Tetragonal MnRh5Ag2 from first principles

MnRh5Ag2 was built from MnRh5Cu2 (I4/mmm) by replacing Cu by Ag.

We optimised the atoms and lattice with plane-wave PBEsol, keeping the symmetry. We then ran the hybrid HSE06 on the result. For comparison we relaxed it with the machine-learned potential MACE-MPA-0 and r2SCAN.

Computing times, on virtual CPUs of a shared Intel Xeon server
Method | k-points | One run
PBEsol | 10×10×10 | 3 min on 1 CPU
r2SCAN | 10×10×10 | 82 s on 2 CPUs
HSE06 | 8×8×8 | 71 s on 16 CPUs
MACE-MPA-0 | n/a | under 1 s on 1 CPU
PBEsol+DMFT (w2dynamics) | 10×10×10 | not given
One run is the wall time to compute the 8-atom cell from scratch, at fixed geometry with those k-points, plus any analysis of its bands, orbitals and charges, which differs between methods. DMFT's k-points and times are for primitive cells, which can have fewer atoms, and one run covers its bands and all the iterations of its loop.

The formation energy's elemental references include antiferromagnetic fcc Mn. HSE06 tends to make a metal's bands too wide and its moments too large, so a GGA is often nearer to measurement. The density of states is a broadened average over interpolated bands, and can be 20% or more from the value at the Fermi level itself. Bulk MnRh5Ag2 was computed with parallel spins. At its relaxed geometry under PBEsol, the lower of two antiparallel starts ends about 30 meV per magnetic atom lower, so the moment, gap and stability given are not the ground state's.

The crystal is tetragonal (I4/mmm). Its primitive cell in POSCAR format:
MnRh5Ag2
1.0
0 -3.813 0
0 0 -3.813
7.7347 -1.9065 1.9065
Mn Ag Rh
1 2 5
Direct
0 0 0
0.2499 0.7501 0.5001
0.7501 0.2499 0.4999
0.5 0.5 0
0.6141 0.8859 0.7717
0.3859 0.1141 0.2283
0.1141 0.3859 0.7717
0.8859 0.6141 0.2283

At 0 K, PBEsol finds no imaginary vibration at the zone centre. In PBEsol it is unstable against its elements.

Property | PBEsol | HSE06 | MACE-MPA-0 | r2SCAN
Formation energy (eV/atom) | 0.077 | n/a | 0.068 | 0.025
Spin moment per atom (μB) | 0.28 | 0.48 | n/a | 0.35
Volume per atom (Å³) | 14.06 | n/a | 14.97 | 14.57
Bulk modulus (GPa) | 207 | n/a | 160 | n/a
Density of states at E_F (states/eV per atom) | 0.98 | 0.64 | n/a | 1.02
Shear modulus (GPa) | 97 | n/a | 69 | n/a

It has no band gap in PBEsol, and the states at the Fermi level are mainly Rh d. It has none in HSE06 either. Dynamical mean-field theory (PBEsol+DMFT in w2dynamics; U = 6 eV and J = 0.76 eV on Mn d; U = 4.5 eV and J = 0.67 eV on Rh d) describes the paramagnet at 600 K. Such results depend on U and J. The paramagnet is a metal whose carriers scatter off the localised d electrons of Mn, so no mass enhancement is given. It has unscreened d moments of up to 3.0 μB.